Computed properties of CsAu3AsCl (P3m1)

This crystal was derived from CsAu3PCl (P3m1; itself made from CsAu3S2 by substitution) by replacing P by As.

How was it computed?
PBE: plane-wave DFT (our DFT code), gave the structure
G0W0@PBE: many-body GW (VASP), at the PBE geometry
PET-MAD-S 1.6+D3(BJ): machine-learned potential, relaxed for itself
HSE06@PBE: hybrid DFT (GPAW), at the PBE geometry

Computing times, on virtual CPUs of a shared Intel Xeon (Granite Rapids) server
Method | k-points | One run
PBE (our DFT code) | 5×5×4 | 56 s on 1 CPU
HSE06@PBE (GPAW) | 3×3×3 | not given
G0W0@PBE (VASP) | 2×2×2 | not given
PET-MAD-S 1.6+D3(BJ) | n/a | under 1 s on 1 CPU
One run is the wall time to compute the 6-atom cell from scratch, at fixed geometry with those k-points, plus any analysis of its bands, orbitals and charges, which differs between methods.

A machine-learned potential finds that this structure, once disturbed, distorts and gains at least 33 meV per atom. The G0W0@PBE gap is rough, as its k-mesh is coarse.

Where are the atoms?
The crystal is trigonal (P3m1). Its primitive cell in extended XYZ format, in Å:
6
Lattice="6.1145 0 0 -3.0572 5.2953 0 0 0 6.1694" pbc="T T T"
As 0 3.53 4.543
Cl 3.057 1.765 1.981
Cs 0 0 2.983
Au 4.505 2.601 6.085
Au 3.057 0.093 6.085
Au 1.609 2.601 6.085

What does the calculation predict?
Property | Method and value
Band gap (eV) | PBE gives 0.61, G0W0@PBE gives 1.00, HSE06@PBE gives 1.07
Formation energy (eV/atom) | PBE gives −0.394, PET-MAD-S 1.6+D3(BJ) gives −0.407
Volume per atom (Å³) | PBE gives 33.29, PET-MAD-S 1.6+D3(BJ) gives 28.59
Bulk modulus (GPa) | PET-MAD-S 1.6+D3(BJ) gives 21
Harmonic-mean electron mass (m_e) | PBE gives 0.196
Harmonic-mean hole mass (m_e) | PBE gives 0.33

In PBE the gap is indirect.

What is known of its stability?
At 0 K, PBE finds almost no stiffness against one strain.